Relaxed structures: Pb2GeHgTe4

In Pb2GeHgTe4, every Hg atom was replaced by Be, Mg, Zn or Cd. Each began in the structure of Pb2GeHgTe4, and the atoms and the lattice relaxed within its symmetry.

Pb2GeHgTe4 (Cmmm), unstable to distortion according to a learned potential, relaxed in LDA (SIESTA):
{"group": "Cmmm", "cell": {"a": 8.703, "b": 12.399, "c": 4.39}, "sites": [["Ge", "2c", 0, 0.5, 0.5], ["Hg", "2d", 0, 0, 0.5], ["Pb", "4e", 0.25, 0.25, 0], ["Te", "4g", 0.2486, 0.5, 0], ["Te", "4j", 0, 0.2523, 0.5]]}

Pb2GeBeTe4 (Cmmm), unstable to distortion according to a learned potential, relaxed in PBEsol (VASP):
{"group": "Cmmm", "cell": {"a": 8.706, "b": 12.227, "c": 4.371}, "sites": [["Be", "2d", 0, 0, 0.5], ["Ge", "2c", 0, 0.5, 0.5], ["Pb", "4e", 0.25, 0.25, 0], ["Te", "4g", 0.241, 0.5, 0], ["Te", "4j", 0, 0.2038, 0.5]]}

Pb2GeMgTe4 (Cmmm), unstable to distortion according to a learned potential, relaxed in PBEsol (VASP):
{"group": "Cmmm", "cell": {"a": 8.792, "b": 12.417, "c": 4.41}, "sites": [["Ge", "2c", 0, 0.5, 0.5], ["Mg", "2d", 0, 0, 0.5], ["Pb", "4e", 0.25, 0.25, 0], ["Te", "4g", 0.249, 0.5, 0], ["Te", "4j", 0, 0.2481, 0.5]]}

Pb2GeZnTe4 (Cmmm), unstable to distortion according to a learned potential, relaxed in PBEsol (VASP):
{"group": "Cmmm", "cell": {"a": 8.694, "b": 12.268, "c": 4.388}, "sites": [["Ge", "2c", 0, 0.5, 0.5], ["Pb", "4e", 0.25, 0.25, 0], ["Te", "4g", 0.2474, 0, 0], ["Te", "4j", 0, 0.2413, 0.5], ["Zn", "2d", 0, 0, 0.5]]}

Pb2GeCdTe4 (Cmmm), unstable to distortion according to a learned potential, relaxed in PBEsol (VASP):
{"group": "Cmmm", "cell": {"a": 8.766, "b": 12.439, "c": 4.42}, "sites": [["Cd", "2d", 0, 0, 0.5], ["Ge", "2c", 0, 0.5, 0.5], ["Pb", "4e", 0.25, 0.25, 0], ["Te", "4g", 0.2456, 0.5, 0], ["Te", "4j", 0, 0.2519, 0.5]]}

Pb2GeCdTe4 (Cmmm), unstable to distortion according to a learned potential, relaxed in LDA (SIESTA):
{"group": "Cmmm", "cell": {"a": 8.728, "b": 12.377, "c": 4.395}, "sites": [["Cd", "2d", 0, 0, 0.5], ["Ge", "2c", 0, 0.5, 0.5], ["Pb", "4e", 0.25, 0.25, 0], ["Te", "4g", 0.2491, 0.5, 0], ["Te", "4j", 0, 0.2503, 0.5]]}
